Computed properties of Be4TiV (F-43m)

The starting structure is that of Be4TiTa (F-43m), with Ta replaced by V.

Quantum ESPRESSO relaxed the cell in PBEsol, with GBRV 1.5 ultrasoft PBEsol pseudopotentials, cutoffs of 40 Ry for the orbitals and 320 Ry for the density, and Gaussian smearing of 0.1 eV. That geometry also served for r2SCAN (GPAW) and PBE (ABINIT). A copy was also relaxed with the machine-learned potential SevenNet-0.

Computing times, on virtual CPUs of a shared server
Method | k-points | One run
PBEsol (Quantum ESPRESSO) | 10×10×10 | 1.9 min on 2 CPUs
PBE (ABINIT) | 10×10×10 | not given
r2SCAN (GPAW) | 10×10×10 | not given
SevenNet-0 | n/a | under 1 s on 1 CPU
One run is the wall time to compute the 6-atom cell from scratch, at fixed geometry with those k-points, plus any analysis of its bands, orbitals and charges, which differs between methods.

The density of states is a broadened average over interpolated bands, and can be 20% or more from the value at the Fermi level itself. Bulk Be4TiV was computed with parallel spins. At its relaxed geometry under PBEsol, one antiparallel start ends within 15 meV per magnetic atom, so the true order is left open.

Formation energy (eV/atom): PBEsol gives −0.184, SevenNet-0 gives −0.244
Bulk modulus (GPa): PBEsol gives 141, SevenNet-0 gives 125
Density of states within 0.4 eV of E_F (states/eV per atom): PBEsol gives 0.65, r2SCAN gives 0.37, PBE gives 0.54
Shear modulus (GPa): PBEsol gives 107, SevenNet-0 gives 55

All-electron LDA in the program FLEUR disagrees on the density of states within 0.4 eV of E_F, giving 0.88 states/eV per atom.

At 0 K, PBEsol finds no imaginary vibration at the zone centre.

The crystal is cubic, F-43m (No. 216), with a = 6.256 Å. Its sites are Be 16e (0.124, 0.124, 0.624); Ti 4a (0, 0, 0); V 4c (1/4, 1/4, 1/4).